CsKSe3 (Cmc21)

This crystal was derived from Cs2Se3 (Cmc21) by replacing 50% of the Cs by K in an ordered pattern.

How was it computed?
Structure relaxed by PBE in the program VASP. Also run on that structure: the hybrid HSE06 (VASP) and r2SCAN (GPAW). Relaxed separately: the machine-learned potential PET-MAD-S 1.6.

Computing times, on virtual CPUs of a shared server
Method | k-points | One run
PBE (VASP) | 4×4×3 | not given
r2SCAN (GPAW) | 4×4×3 | 4.6 min on 4 CPUs
HSE06 (VASP) | 2×2×2 | not given
PET-MAD-S 1.6 | n/a | under 1 s on 1 CPU
One run is the wall time to compute the 10-atom cell from scratch, at fixed geometry with those k-points, plus any analysis of its bands, orbitals and charges, which differs between methods.

Where are the atoms?
The crystal is orthorhombic (Cmc21). Its primitive cell in POSCAR format:
CsKSe3
1.0
4.0543 -5.4648 0
4.0543 5.4648 0
0 0 8.1912
Se Cs K
6 2 2
Direct
0.3993 0.0654 0.6685
0.6007 0.9346 0.1685
0.9346 0.6007 0.6685
0.0654 0.3993 0.1685
0.7925 0.2075 0.9937
0.2075 0.7925 0.4937
0.4288 0.5712 0.8267
0.5712 0.4288 0.3267
0.9008 0.0992 0.5436
0.0992 0.9008 0.0436

What does the calculation predict?
Band gap (eV): PBE gives 0.78, HSE06 gives 1.68, r2SCAN gives 1.02
Formation energy (eV/atom): PBE gives −0.819, PET-MAD-S 1.6 gives −0.987
Volume per atom (Å³): PBE gives 36.30, PET-MAD-S 1.6 gives 34.95
Bulk modulus (GPa): PBE gives 12, PET-MAD-S 1.6 gives 15
Harmonic-mean electron mass (m_e): PBE gives 0.575, r2SCAN gives 0.563
Harmonic-mean hole mass (m_e): PBE gives 2.43, r2SCAN gives 2.57

In PBE the gap is indirect; the valence edge is mainly Se p; the conduction edge is mainly Se p. LDA in the program GPAW disagrees on the volume per atom, giving 30.38 Å³.

What is known of its stability?
At 0 K, PBE finds no imaginary vibration at the zone centre. Its PBE energy of mixing from Cs2Se3 and K2Se3 in the Cmc21 structure is +6 meV/atom.